Relaxed structures: NiV2O6

Films of NiV2O6 with (001) faces were cut to different thicknesses. Each has the bulk's composition, and bare surfaces. Indices refer to the conventional cell of the ordered crystal (C2/c). The in-plane lattice was held at the bulk's, and all atoms relaxed.

The (001) surface of NiV2O6 (C2/c), 5.3 Å film, spin-polarized, relaxed in HSE06:
18
Lattice="6.6669 0.0149 0 -0.7062 6.6294 0 0 0 17.6384" pbc="T T F"
O -0.061 4.253 5.328
V 6.001 4.848 6.643
O 5.963 6.517 6.56
O 4.415 3.901 7.006
Ni 0.389 1.201 7.89
O 2.28 2.066 7.879
O 0.501 4.506 7.998
V 3.804 2.713 8.093
O 4.986 1.469 8.22
O -0.562 6.554 9.419
V 0.62 5.31 9.545
O 3.923 3.517 9.64
Ni 4.741 0.192 9.748
O 2.144 5.957 9.76
O 0.009 4.122 10.632
V 5.09 3.19 10.996
O 5.128 1.521 11.079
O 4.485 3.77 12.31

The (001) surface of NiV2O6 (C2/c), 5.3 Å film, spin-polarized, relaxed in PBEsol:
18
Lattice="6.5852 -0.0003 0 -0.7124 6.5465 0 0 0 17.6384" pbc="T T F"
O -0.204 4.253 5.278
O 5.837 6.513 6.557
V 5.872 4.816 6.66
O 4.31 3.871 7.095
Ni 0.37 1.19 7.914
O 2.138 1.982 7.903
O 0.569 4.518 7.915
V 3.692 2.636 8.144
O 4.926 1.41 8.231
O -0.575 6.501 9.408
V 0.66 5.275 9.494
Ni 4.694 0.175 9.725
O 3.783 3.393 9.724
O 2.214 5.928 9.735
O 0.042 4.039 10.543
V 5.065 3.094 10.978
O 5.1 1.397 11.082
O 4.556 3.658 12.361

The (001) surface of NiV2O6 (C2/c), 5.3 Å film, spin-polarized, relaxed in r2SCAN:
18
Lattice="6.6216 -0.0018 0 -0.7179 6.5825 0 0 0 17.6384" pbc="T T F"
O -0.147 4.256 5.281
V 5.925 4.83 6.639
O 5.906 6.518 6.565
O 4.333 3.906 7.044
Ni 0.372 1.224 7.919
O 2.203 2.022 7.91
O 0.521 4.47 7.949
V 3.741 2.689 8.126
O 4.957 1.453 8.233
O -0.583 6.5 9.406
V 0.633 5.264 9.513
Ni 4.72 0.147 9.719
O 3.853 3.483 9.69
O 2.171 5.931 9.728
O 0.041 4.047 10.594
V 5.071 3.121 11
O 5.09 1.433 11.073
O 4.521 3.697 12.358

The (001) surface of NiV2O6 (C2/c), 8.0 Å film, spin-polarized, relaxed in HSE06:
27
Lattice="6.6669 0.0149 0 -0.7062 6.6294 0 0 0 20.2912" pbc="T T F"
O 3.676 1.947 6.015
O 1.613 4.081 6.406
O -0.411 5.673 6.84
O 6.05 2.735 7.34
V 0.385 4.291 7.339
V 4.319 2.137 7.421
Ni 6.536 0.713 7.596
O 4.641 0.603 8.111
O 3.243 2.981 8.549
O 0.93 4.726 9.013
O 0.271 0.472 9.51
Ni 4.868 0.328 10.146
O 4.31 4.961 10.064
V 0.772 6.062 10.113
O 2.867 0.26 10.227
V 3.638 3.491 10.179
O 4.802 2.403 10.781
O 2.293 3.503 11.278
O 0.307 5.614 11.742
O 5.166 0.132 12.18
Ni 5.07 2.028 12.695
V -0.647 6.593 12.87
O 0.466 1.749 12.951
V 1.919 2.915 12.952
O 3.379 2.273 13.451
O 1.577 4.113 13.885
O 5.9 5.948 14.276

The (001) surface of NiV2O6 (C2/c), 8.0 Å film, spin-polarized, relaxed in PBEsol:
27
Lattice="6.5852 -0.0003 0 -0.7124 6.5465 0 0 0 20.2912" pbc="T T F"
O 3.614 1.824 6.003
O 1.661 4.044 6.42
O -0.338 5.697 6.873
O 5.993 2.672 7.332
V 4.269 2.049 7.42
V 0.41 4.244 7.36
Ni 6.409 0.695 7.641
O 4.565 0.492 8.162
O 3.176 2.912 8.529
O 0.941 4.637 9.038
O 0.217 0.487 9.528
O 4.282 4.919 10.03
Ni 4.797 0.301 10.146
V 0.741 5.985 10.136
V 3.588 3.431 10.155
O 2.858 0.289 10.261
O 4.764 2.315 10.763
O 2.227 3.484 11.253
O 0.27 5.519 11.762
O 5.012 0.091 12.129
Ni 5.014 1.946 12.65
V 1.894 2.913 12.932
V -0.707 6.512 12.872
O 0.439 1.747 12.959
O 3.419 2.327 13.419
O 1.559 4.135 13.872
O 5.727 5.836 14.288

The (001) surface of NiV2O6 (C2/c), 8.0 Å film, spin-polarized, relaxed in r2SCAN:
27
Lattice="6.6216 -0.0018 0 -0.7179 6.5825 0 0 0 20.2912" pbc="T T F"
O 3.635 1.867 5.992
O 1.634 4.049 6.4
O -0.395 5.67 6.857
V 4.275 2.075 7.415
O 6.011 2.69 7.359
V 0.4 4.262 7.352
Ni 6.482 0.696 7.629
O 4.595 0.531 8.131
O 3.172 2.916 8.533
O 0.956 4.693 9.026
O 0.254 0.493 9.534
O 4.303 4.94 10.001
Ni 4.837 0.317 10.146
V 3.61 3.461 10.149
V 0.756 6.021 10.142
O 2.869 0.288 10.29
O 4.79 2.363 10.757
O 2.267 3.517 11.265
O 0.261 5.527 11.758
O 5.076 0.1 12.161
Ni 5.036 1.993 12.662
O 0.447 1.742 12.933
V 1.899 2.917 12.939
V -0.694 6.533 12.877
O 3.385 2.279 13.434
O 1.554 4.121 13.892
O 5.79 5.873 14.299

The (001) surface of NiV2O6 (C2/c), 10.6 Å film, spin-polarized, relaxed in HSE06:
36
Lattice="6.6669 0.0149 0 -0.7062 6.6294 0 0 0 22.9439" pbc="T T F"
O 3.813 2.095 6.003
O 1.76 4.259 6.388
O -0.288 5.827 6.81
O 6.204 2.885 7.301
V 0.521 4.453 7.312
V 4.473 2.297 7.399
Ni 0.013 0.849 7.586
O 4.783 0.77 8.113
O 3.431 3.192 8.52
O 1.045 4.897 8.988
O 0.444 0.652 9.492
O 4.603 5.119 10.041
Ni 5.014 0.491 10.146
V 3.881 3.662 10.144
V 0.892 6.203 10.119
O 3.022 0.329 10.267
O 4.932 2.484 10.722
O 2.501 3.726 11.218
O 0.386 5.675 11.726
O 5.328 0.303 12.222
O 0.572 2.443 12.677
Ni 5.246 2.296 12.798
V 1.995 3.198 12.825
V 5.673 5.755 12.8
O 4.951 4.297 12.903
O 3.149 2.12 13.452
O 1.843 4.504 13.956
O -0.544 6.209 14.424
O 5.478 2.017 14.831
Ni 3.581 1.923 15.358
V 5.787 0.49 15.545
V 2.366 4.948 15.632
O 3.35 6.531 15.643
O 3.175 3.575 16.134
O 1.128 5.142 16.556
O 6.447 0.692 16.941

The (001) surface of NiV2O6 (C2/c), 10.6 Å film, spin-polarized, relaxed in PBEsol:
36
Lattice="6.5852 -0.0003 0 -0.7124 6.5465 0 0 0 22.9439" pbc="T T F"
O 3.783 1.998 6.017
O 1.83 4.245 6.413
O -0.209 5.857 6.849
O 6.181 2.836 7.312
V 0.57 4.424 7.345
V 4.454 2.233 7.425
Ni -0.015 0.857 7.637
O 4.731 0.681 8.192
O 3.402 3.165 8.516
O 1.079 4.843 9.022
O 0.413 0.701 9.515
O 4.572 5.11 10.073
V 0.886 6.165 10.146
Ni 4.968 0.493 10.172
V 3.847 3.622 10.151
O 3.038 0.396 10.303
O 4.915 2.422 10.725
O 2.429 3.652 11.19
O 0.401 5.623 11.754
O 5.213 0.306 12.219
O 0.505 2.332 12.641
Ni 5.161 2.235 12.771
V 1.944 3.11 12.798
V 5.569 5.653 12.793
O 4.844 4.164 12.871
O 3.131 2.028 13.429
O 1.752 4.432 13.922
O -0.571 6.111 14.428
O 5.397 2.047 14.751
Ni 3.558 1.872 15.307
V 5.675 0.496 15.519
V 2.261 4.851 15.599
O 3.235 6.439 15.632
O 3.04 3.418 16.095
O 1.001 5.03 16.531
O 6.346 0.73 16.927

The (001) surface of NiV2O6 (C2/c), 10.6 Å film, spin-polarized, relaxed in r2SCAN:
36
Lattice="6.6216 -0.0018 0 -0.7179 6.5825 0 0 0 22.9439" pbc="T T F"
O 3.789 2.027 5.994
O 1.794 4.241 6.385
O -0.268 5.828 6.829
O 6.184 2.846 7.327
V 0.55 4.434 7.328
V 4.447 2.247 7.406
Ni 0.013 0.854 7.62
O 4.751 0.709 8.148
O 3.385 3.155 8.511
O 1.084 4.885 9.002
O 0.436 0.691 9.518
O 4.595 5.111 10.031
V 3.856 3.638 10.135
V 0.892 6.187 10.145
Ni 5.001 0.49 10.161
O 3.04 0.382 10.318
O 4.92 2.452 10.718
O 2.46 3.705 11.2
O 0.384 5.62 11.744
O 5.263 0.289 12.226
O 0.522 2.361 12.626
Ni 5.183 2.251 12.783
V 1.952 3.138 12.799
V 5.61 5.685 12.809
O 4.871 4.213 12.913
O 3.126 2.052 13.426
O 1.76 4.441 13.942
O -0.541 6.17 14.433
O 5.433 2.032 14.796
Ni 3.549 1.889 15.324
V 5.737 0.494 15.538
V 2.295 4.891 15.616
O 3.281 6.477 15.617
O 3.112 3.498 16.115
O 1.05 5.084 16.559
O 6.395 0.714 16.95
